Hexagonal W6ZnSiS6 from first principles

W6ZnSiS6 was built from W6CdPbSe6 (P-6; itself made from Mo3InSe3 by substitution) by replacing Pb by Si, then replacing Cd by Zn, then replacing Se by S.

PBE: plane-wave DFT (VASP), gave the structure
PET-OMAD-S: machine-learned potential, relaxed for itself

Computing times, on virtual CPUs of a shared server
Method | k-points | One run
PBE (VASP) | 5×5×7 | 2.6 min on 2 CPUs
r2SCAN (VASP) | 5×5×7 | 8.6 min on 2 CPUs
PET-OMAD-S | n/a | under 1 s on 1 CPU
One run is the wall time to compute the 14-atom cell from scratch, at fixed geometry with those k-points, plus any analysis of its bands, orbitals and charges, which differs between methods.

A machine-learned potential finds that this structure, once disturbed, distorts and gains at least 9 meV per atom. The density of states is a broadened average over interpolated bands, and can be 20% or more from the value at the Fermi level itself. The formation energy's elemental references include the S8 molecule.

Method | Formation energy (eV/atom) | Volume per atom (Å³) | Bulk modulus (GPa) | Density of states within 0.4 eV of E_F (states/eV per atom)
PBE | −0.121 | 17.80 | n/a | 0.31
PET-OMAD-S | −0.226 | 16.45 | 71 | n/a

It has no band gap in PBE, and the states at the Fermi level are mainly W d. The tight-binding model GFN1-xTB has no result, as it relaxes the crystal to another structure.

At 0 K, PET-OMAD-S finds no imaginary vibration in a supercell of 28 atoms.

{"space_group": "P-6 (No. 174)", "abc_angstrom": [7.954, 7.954, 4.548], "angles": [90, 90, 120], "sites": [["S", "3j", 0.1722, 0.2594, 0], ["S", "3k", 0.4882, 0.0739, 0.5], ["Zn", "1b", 0, 0, 0.5], ["W", "3j", 0.102, 0.5277, 0], ["W", "3k", 0.2445, 0.4388, 0.5], ["Si", "1e", 0.6667, 0.3333, 0]]}